CsTlPb2F6 (R3)

The starting structure is that of CsPbF3 (R3c), with half of the Cs replaced by Tl in one ordered arrangement.

VASP relaxed the cell in PBE, with PBE PAW potentials (F, Cs_sv, Tl_d, Pb_d), a 520 eV cutoff, Gaussian smearing of 0.02 eV. That geometry also served for the hybrid PBE0@PBE (GPAW). A copy was also relaxed with the machine-learned potential SevenNet-0.

Computing times, on virtual CPUs of a shared server
Method | k-points | One run
PBE (VASP) | 5×5×5 | not given
mBJ (VASP) | 5×5×5 | not given
PBE0@PBE (GPAW) | 3×3×3 | 2.1 min on 4 CPUs
SevenNet-0 | n/a | under 1 s on 1 CPU
One run is the wall time to compute the 10-atom cell from scratch, at fixed geometry with those k-points, plus any analysis of its bands, orbitals and charges, which differs between methods.

The PBE0@PBE k-mesh misses a band edge, which was reached by a step of 0.13 eV along the PBE bands. Spin-orbit coupling is left out of the properties listed below, though the crystal holds Pb and Tl. In PBE, the conduction edge lies off the points of symmetry and was only roughly located, which at times puts the electron mass 10% or more off.

Property | Method and value
Band gap (eV) | PBE gives 3.48, PBE0@PBE gives 5.27
Formation energy (eV/atom) | PBE gives −2.325, SevenNet-0 gives −2.303
Volume per atom (Å³) | PBE gives 22.53, SevenNet-0 gives 22.55
Bulk modulus (GPa) | SevenNet-0 gives 28
Harmonic-mean electron mass (m_e) | PBE gives 0.853
Harmonic-mean hole mass (m_e) | PBE gives 0.70

In PBE the gap is indirect; the valence edge is mainly F p and Pb s; the conduction edge is mainly Pb p and F p.

At 0 K, SevenNet-0 finds no imaginary vibration in a supercell of 80 atoms.

The crystal is trigonal (R3). Its primitive cell in extended XYZ format, in Å:
10
Lattice="-3.4486 -1.9911 5.4688 3.4486 -1.9911 5.4688 0 3.9822 5.4688" pbc="T T T"
F 0.43 2.253 6.97
F 1.736 -1.499 6.97
F -2.166 -0.755 6.97
F -0.52 -1.828 9.571
F 1.843 0.464 9.571
F -1.323 1.365 9.571
Cs 0 0 12.136
Tl 0 0 3.615
Pb 0 0 16.273
Pb 0 0 8.106